Crystal record: Ca2ErFe2Ga7 (R-3m)

The starting structure is that of Ca3Cu2Al7 (R-3m), with the Ca on one of its sites replaced by Er, Cu replaced by Fe, and Al replaced by Ga.

VASP relaxed the atoms and the lattice in PBE, with PBE PAW potentials (Ca_pv, Fe_pv, Ga_d, Er_3), a 520 eV cutoff, Gaussian smearing of 0.1 eV and 6×6×6 k-points along the computed cell's own vectors. The spins are collinear and spin–orbit coupling is left out, so no moment has an orbital part. An atom's moment is the part within a sphere round it, so the atoms' moments needn't add up to the cell's. In a test, such moments on V to Ni lay typically 0.2 to 0.4 μB from measured ordered moments. In a test, a search of spin orders like the one below ended with antiparallel spins for three in four known antiferromagnets, and with parallel ones for seven in eight ferromagnets.

Computing times, on virtual CPUs of a shared Intel Xeon server
Method | k-points | Work | Runs | Total CPU time
PBE (VASP) | 6×6×6 | 1 cell of 24 atoms, relaxed | 7 | 14 h
A total includes any relaxation, mostly from another method's geometry, and further runs for band edges, spin states, other properties or references, whose cells and meshes can differ.

The 4f electrons of Er are frozen in the core, as in Er³⁺, so no computed moment includes theirs. By Hund's rules the free ion has 9 μB, from spin and orbit together, and a crystal's field can lower that. The PBE formation energy is against the pure elements, each relaxed by the same method, and has no fitted corrections. In a test on known compounds, such values lay typically 0.05 eV per atom from measured enthalpies, and over 0.18 in one case of ten. It doesn't show whether the crystal is stable against other compounds.

The crystal is trigonal (R-3m). Its 24-atom cell in POSCAR format:
Ca2ErFe2Ga7
1.0
-5.446 0 0
-2.723 -4.7164 0
-2.723 -1.5721 17.2225
Ca Fe Ga Er
4 4 14 2
Direct
0.9278 0.9278 0.2166
0.5722 0.5722 0.2834
0.4278 0.4278 0.7166
0.0722 0.0722 0.7834
0.3326 0.3326 0.0022
0.1674 0.1674 0.4978
0.8326 0.8326 0.5022
0.6674 0.6674 0.9978
0.25 0.25 0.25
0.9575 0.4643 0.1139
0.4643 0.9575 0.1139
0.4643 0.4643 0.1139
0.0357 0.0357 0.3861
0.5425 0.0357 0.3861
0.0357 0.5425 0.3861
0.75 0.75 0.75
0.4575 0.9643 0.6139
0.9643 0.4575 0.6139
0.9643 0.9643 0.6139
0.5357 0.5357 0.8861
0.0425 0.5357 0.8861
0.5357 0.0425 0.8861
0 0 0
0.5 0.5 0.5

Spin moments in μB, without the 4f electrons of Er, in the same order of atoms:
PBE: 0.03 −0.03 −0.03 0.03 2.04 −2.04 −2.04 2.04 0.00 −0.03 −0.03 −0.03 0.03 0.03 0.03 0.00 0.03 0.03 0.03 −0.03 −0.03 −0.03 −0.11 0.11

Property | Method and value
Net spin moment of the 24-atom cell, without the 4f electrons of Er | PBE gives 0.00 μB
Formation energy | PBE gives −0.338 eV/atom
Volume | PBE gives 18.43 Å³ per atom

In PBE the state given has antiparallel spins that cancel, and no gap or one of under 0.1 eV. Its spins started with sizes of 3 μB on Fe. The cell was doubled to hold this order. The crystal was first relaxed from a start with parallel spins, and two other patterns of signs were then tried at that geometry. The lower lay 7 meV per atom of Fe below the first state, so it was relaxed in its turn and is the one given. The first had parallel spins, with a net moment of 7.97 μB for this cell. So small a difference leaves the true order open. The relaxation kept the symmetry of the atoms and their starting spins. Any distortions of under 0.02 Å were then averaged out.